Relaxed structures: BaLa2O4

In BaLa2O4, every Ba atom was replaced by Ca or Pb. Each began in the structure of BaLa2O4, and the atoms and the lattice relaxed within its symmetry.

BaLa2O4 (Cmcm), relaxed in HSE06 (VASP):
{"group": "Cmcm", "cell": {"a": 3.621, "b": 11.999, "c": 11.78}, "sites": [["Ba", "4c", 0, 0.112, 0.75], ["La", "8f", 0, 0.3671, 0.5728], ["O", "4a", 0, 0, 0], ["O", "4c", 0, 0.4583, 0.75], ["O", "8f", 0, 0.262, 0.1048]]}

CaLa2O4 (Cmcm), unstable to distortion according to a learned potential, relaxed in PBEsol (VASP):
{"group": "Cmcm", "cell": {"a": 3.468, "b": 11.683, "c": 11.217}, "sites": [["Ca", "4c", 0, 0.1112, 0.75], ["La", "8f", 0, 0.3686, 0.5767], ["O", "4a", 0, 0, 0], ["O", "4c", 0, 0.4823, 0.75], ["O", "8f", 0, 0.2687, 0.1142]]}

CaLa2O4 (Cmcm), unstable to distortion according to a learned potential, relaxed in r2SCAN (VASP):
{"group": "Cmcm", "cell": {"a": 3.486, "b": 11.753, "c": 11.328}, "sites": [["Ca", "4c", 0, 0.1121, 0.75], ["La", "8f", 0, 0.3687, 0.5768], ["O", "4a", 0, 0, 0], ["O", "4c", 0, 0.481, 0.75], ["O", "8f", 0, 0.2694, 0.1148]]}

PbLa2O4 (Cmcm), unstable to distortion according to a learned potential, relaxed in HSE06 (VASP):
{"group": "Cmcm", "cell": {"a": 3.611, "b": 11.889, "c": 11.693}, "sites": [["La", "8f", 0, 0.3656, 0.5713], ["O", "4a", 0, 0, 0], ["O", "4c", 0, 0.4754, 0.75], ["O", "8f", 0, 0.2574, 0.1015], ["Pb", "4c", 0, 0.1027, 0.75]]}

PbLa2O4 (Cmcm), unstable to distortion according to a learned potential, relaxed in PBEsol (VASP):
{"group": "Cmcm", "cell": {"a": 3.591, "b": 11.795, "c": 11.543}, "sites": [["La", "8f", 0, 0.3667, 0.5723], ["O", "4a", 0, 0, 0], ["O", "4c", 0, 0.4762, 0.75], ["O", "8f", 0, 0.2583, 0.1029], ["Pb", "4c", 0, 0.1076, 0.75]]}

PbLa2O4 (Cmcm), unstable to distortion according to a learned potential, relaxed in r2SCAN (VASP):
{"group": "Cmcm", "cell": {"a": 3.614, "b": 11.874, "c": 11.668}, "sites": [["La", "8f", 0, 0.3664, 0.5723], ["O", "4a", 0, 0, 0], ["O", "4c", 0, 0.4763, 0.75], ["O", "8f", 0, 0.2586, 0.1028], ["Pb", "4c", 0, 0.1066, 0.75]]}
